Tetragonal CsZn2S2 from first principles

This crystal was derived from CsCo2S2 (I4/mmm) by replacing Co by Zn.

Method
The geometry is from r2SCAN (our DFT code, 500 eV cutoff) under symmetry constraints. Values from the hybrid HSE06 (our DFT code), PBEsol (our DFT code) and the machine-learned potential PET-OMat-S follow a separate relaxation.

Computing times, on virtual CPUs of a shared AMD EPYC server
Method | k-points | One run
r2SCAN (our DFT code) | 10×10×10 | 43 s on 1 CPU
r2SCAN (VASP) | 10×10×10 | not given
PBEsol (our DFT code) | 10×10×10 | 28 s on 1 CPU
r2SCAN+SOC (VASP) | 10×10×10 | not given
MVS (VASP) | 10×10×10 | not given
r2SCAN+rVV10 (VASP) | 10×10×10 | not given
HSE06 (our DFT code) | 8×8×8 | 80 s on 6 CPUs
PET-OMat-S | n/a | under 1 s on 1 CPU
One run is the wall time to compute the 5-atom cell from scratch, at fixed geometry with those k-points, plus any analysis of its bands, orbitals and charges, which differs between methods.

The cell's proportions changed by 28% as it relaxed. A machine-learned potential finds that this structure, once disturbed, distorts and gains at least 16 meV per atom. The formation energy's elemental references include the S8 molecule. HSE06 tends to make a metal's bands too wide and its moments too large, so a GGA is often nearer to measurement. The density of states is a broadened average over interpolated bands, and can be 20% or more from the value at the Fermi level itself.

Structure
data_CsZn2S2
_symmetry_space_group_name_H-M 'I4/mmm'
_symmetry_Int_Tables_number 139
_cell_length_a 4.409
_cell_length_b 4.409
_cell_length_c 12.872
_cell_angle_alpha 90
_cell_angle_beta 90
_cell_angle_gamma 90
loop_
_atom_site_label
_atom_site_fract_x
_atom_site_fract_y
_atom_site_fract_z
S1 0 0 0.3339
Zn1 0 0.5 0.25
Cs1 0 0 0

Properties
Property | r2SCAN | HSE06 | PBEsol | PET-OMat-S
Formation energy (eV/atom) | −0.749 | −0.665 | −0.639 | −0.627
Volume per atom (Å³) | 25.02 | 25.92 | 23.92 | 26.61
Bulk modulus (GPa) | n/a | n/a | 26 | n/a
Density of states at E_F (states/eV per atom) | 0.31 | 0.29 | 0.31 | n/a
Highest phonon at Γ (cm⁻¹) | 271 | n/a | 271 | 246

It has no band gap in r2SCAN. It has none in HSE06 either.

Stability
At 0 K, r2SCAN finds no imaginary vibration at the zone centre, though HSE06 finds it unstable against strain.